Relaxed structures: Ge3C

One point defect at a time was put into Ge3C: C-on-Ge antisite (next to 3 C); H interstitial. The perfect cell has 36 atoms. Its lattice was held, and the atoms relaxed.

A neutral C-on-Ge antisite (next to 3 C) in Ge3C (P3m1), 36-atom cell, relaxed in PBE (GPAW):
{"group": "R3m", "cell": {"a": 10.925, "c": 18.551}, "sites": [["C", "3a", 0, 0, 0.4397], ["C", "9b", 0.1634, 0.0817, 0.4596], ["C", "9b", 0.2163, 0.1082, 0.8007], ["C", "9b", 0.2193, 0.1096, 0.1347], ["Ge", "3a", 0, 0, 0.1046], ["Ge", "3a", 0, 0, 0.3166], ["Ge", "3a", 0, 0, 0.6408], ["Ge", "3a", 0, 0, 0.7718], ["Ge", "3a", 0, 0, 0.9709], ["Ge", "9b", 0.2069, 0.1035, 0.5672], ["Ge", "9b", 0.2176, 0.1088, 0.2441], ["Ge", "9b", 0.2216, 0.1108, 0.9092], ["Ge", "18c", 0.0035, 0.3436, 0.1022], ["Ge", "18c", 0.009, 0.3377, 0.2993]]}

A neutral H interstitial in Ge3C (P3m1), 36-atom cell, relaxed in PBE (GPAW):
37
Lattice="0 6.3073 6.1837 -5.4623 3.1537 -6.1837 -5.4623 -3.1537 6.1837" pbc="T T T"
C -5.473 3.16 -5.711
Ge -5.548 3.203 -3.666
Ge -5.281 0.926 -0.19
Ge -1.787 1.032 -0.166
Ge -3.443 4.111 -0.19
Ge -9.15 1.096 -0.136
Ge -5.524 7.376 -0.136
H -5.787 3.341 0.014
Ge -7.547 4.357 0.02
C -3.61 -0.076 0.403
C -7.239 0.003 0.374
C -1.739 3.164 0.403
C -3.622 6.267 0.374
C -4.909 2.834 0.455
C -9.313 3.188 0.451
C -7.417 6.472 0.451
Ge -7.279 -0.003 2.388
Ge -3.617 -0.012 2.42
Ge -5.315 3.068 2.406
Ge -1.798 3.138 2.42
Ge -3.637 6.306 2.388
Ge -9.163 3.165 2.461
Ge -7.322 6.353 2.461
Ge -7.21 4.163 3.373
Ge -9.091 1.036 3.518
Ge -5.461 1.005 3.543
Ge -3.601 4.227 3.543
Ge -5.443 7.355 3.518
Ge -1.93 1.114 3.655
Ge -7.273 4.199 5.928
Ge -5.497 1.032 6.015
Ge -3.643 4.245 6.015
C -5.474 3.16 6.566
Ge -5.482 3.165 8.59
Ge -7.296 4.213 9.703
Ge -5.491 1.089 9.751
Ge -3.689 4.211 9.751
